Crystal record: FrRbK2Br4 (P2/m)

This crystal was derived from CsRbK2Cl4 (P2/m) by replacing Cs by Fr, then replacing Cl by Br.

The geometry is from r2SCAN (VASP, 450 eV cutoff) under symmetry constraints. Values from the hybrid HSE06 (VASP), PBEsol (VASP) and the machine-learned potential PET-MAD-S 1.6 follow a separate relaxation.

Computing times, on virtual CPUs of a shared Intel Xeon server
Method | k-points | One run
r2SCAN (VASP) | 4×6×4 | 3.3 min on 4 CPUs
PBEsol (VASP) | 4×6×4 | 4.8 min on 1 CPU
LAK (VASP) | 4×6×4 | 7.4 min on 2 CPUs
MS1 (VASP) | 4×6×4 | 3.3 min on 4 CPUs
HSE06 (VASP) | 2×4×2 | 3.8 min on 16 CPUs
PET-MAD-S 1.6 | n/a | under 1 s on 1 CPU
One run is the wall time to compute the 8-atom cell from scratch, at fixed geometry with those k-points, plus any analysis of its bands, orbitals and charges, which differs between methods. Semilocal runs correct the energies, forces and stresses of HSE06 (VASP) for a coarse k-mesh, and a single run's time leaves them out.

The formation energy's elemental references include the Br2 molecule. The HSE06 k-mesh is coarse, which can put its gap about 0.05 eV off.

The crystal is monoclinic (P2/m). Its primitive cell in fractional coordinates:
a, b, c = 8.444, 4.857, 8.519 Å; α, β, γ = 90°, 109.18°, 90°
Br 0.2533 0 0.731
Br 0.7467 0 0.269
Br 0.2689 0.5 0.2773
Br 0.7311 0.5 0.7227
K 0 0.5 0.5
K 0.5 0 0.5
Rb 0.5 0.5 0
Fr 0 0 0

Fr has 6 Br at 3.61 to 3.62 Å; K has 6 Br at 3.30 to 3.40 Å; Rb has 6 Br at 3.51 to 3.52 Å.

At 0 K, PBEsol finds no imaginary vibration at the zone centre.

Property | r2SCAN | HSE06 | PBEsol | PET-MAD-S 1.6
Band gap (eV) | 4.69 | 5.22 | 4.04 | n/a
Formation energy (eV/atom) | −2.055 | −1.905 | −1.830 | −2.045
Volume per atom (Å³) | 41.25 | 42.19 | 39.87 | 41.75
Mean static permittivity | n/a | n/a | 5.8 | n/a
Bulk modulus (GPa) | 14 | n/a | 14 | 12
Harmonic-mean electron mass (m_e) | 0.378 | n/a | 0.355 | n/a
Mean electronic permittivity | n/a | n/a | 2.67 | n/a
Shear modulus (GPa) | 7 | n/a | 7 | 7

In r2SCAN the gap is direct; the valence edge is mainly Br p; the conduction edge is mainly Br s and Fr s.